Monoclinic AlGaP2S8 from first principles

AlGaP2S8 was built from GaPO4 (C2221) by replacing 50% of the Ga by Al in an ordered pattern, then replacing O by S.

Method
PBEsol: plane-wave DFT (our DFT code), gave the structure
PBEsol0: hybrid DFT (VASP), at the PBEsol geometry
MACE-MPA-0+D3(BJ): machine-learned potential, relaxed for itself

Computing times, on virtual CPUs of a shared Intel Xeon (Granite Rapids) server
Method | k-points | One run
PBEsol (our DFT code) | 4×4×3 | 72 s on 1 CPU
r2SCAN (our DFT code) | 4×4×3 | 41 s on 1 CPU
PBEsol0 (VASP) | 2×2×2 | not given
MACE-MPA-0+D3(BJ) | n/a | under 1 s on 1 CPU
One run is the wall time to compute the 12-atom cell from scratch, at fixed geometry with those k-points, plus any analysis of its bands, orbitals and charges, which differs between methods.

The formation energy's elemental references include orthorhombic P and the S8 molecule. In PBEsol, the conduction edge lies off the points of symmetry and was only roughly located, which at times puts the electron mass 10% or more off.

Structure
The crystal is monoclinic (C2). Its primitive cell in extended XYZ format, in Å:
12
Lattice="-4.0645 0.0038 4.0352 4.0645 -0.0038 4.0352 -0.0082 7.9455 0" pbc="T T T"
S -2.365 4.183 3.886
S 2.385 0.239 4.174
S -2.394 7.707 4.174
S -0.154 5.883 5.726
S 2.357 3.762 3.886
S 0.146 2.063 5.726
S -0.158 6.046 2.353
S 0.15 1.9 2.353
P 1.344 1.997 4.04
P -1.352 5.948 4.04
Al 0 0 6.621
Ga -0.004 3.973 1.444

Properties
Band gap (eV): PBEsol gives 1.82, PBEsol0 gives 3.65
Formation energy (eV/atom): PBEsol gives −0.467, MACE-MPA-0+D3(BJ) gives −0.550
Volume per atom (Å³): PBEsol gives 21.72, MACE-MPA-0+D3(BJ) gives 21.32
Bulk modulus (GPa): PBEsol gives 23, MACE-MPA-0+D3(BJ) gives 33
Harmonic-mean electron mass (m_e): PBEsol gives 0.746

In PBEsol the gap is indirect; the valence edge is mainly S p; the conduction edge is mainly S p and P s.

Stability
At 0 K, PBEsol finds no imaginary vibration at the zone centre.